Crystal record: Hf2RuNi (P4/mmm)

The starting structure is that of CoFe (Pm-3m), with Fe replaced by Hf and Co replaced by equal parts of Ru and Ni in one ordered arrangement.

The geometry is from PBEsol (Quantum ESPRESSO, 100 Ry cutoff) under symmetry constraints. Values from the machine-learned potential PET-OMat-S follow a separate relaxation.

Computing times, on virtual CPUs of a shared server
Method | k-points | One run
PBEsol (Quantum ESPRESSO) | 13×13×6 | 2.5 min on 8 CPUs
PET-OMat-S | n/a | under 1 s on 1 CPU
One run is the wall time to compute the 4-atom cell from scratch, at fixed geometry with those k-points, plus any analysis of its bands, orbitals and charges, which differs between methods.

The density of states is a broadened average over interpolated bands, and can be 20% or more from the value at the Fermi level itself. The properties listed below are for a state with no moment on Ni. The Fermi velocity is from interpolated bands, which at times puts it 10 to 20% too low.

The crystal is tetragonal (P4/mmm). Its primitive cell in POSCAR format:
Hf2RuNi
1.0
3.1729 0 0
0 3.1729 0
0 0 6.3885
Ni Ru Hf
1 1 2
Direct
0.5 0.5 0
0.5 0.5 0.5
0 0 0.7538
0 0 0.2462

At 0 K, PBEsol in the program VASP finds no imaginary vibration at the zone centre, though PET-OMat-S finds it unstable, with imaginary vibration in a supercell of 16 atoms (down to 53i cm⁻¹).

Property | PBEsol | PET-OMat-S
Formation energy (eV/atom) | −0.571 | −0.582
Volume per atom (Å³) | 16.08 | 16.56
Bulk modulus (GPa) | n/a | 167
Density of states at E_F (states/eV per atom) | 0.70 | n/a
Shear modulus (GPa) | n/a | 58
Debye temperature from elasticity (K) | n/a | 278
Highest phonon at Γ (cm⁻¹) | n/a | 179
Mean Fermi velocity (10⁵ m/s) | 4.1 | n/a

It has no band gap in PBEsol, and the states at the Fermi level are mainly Hf d and Ni d.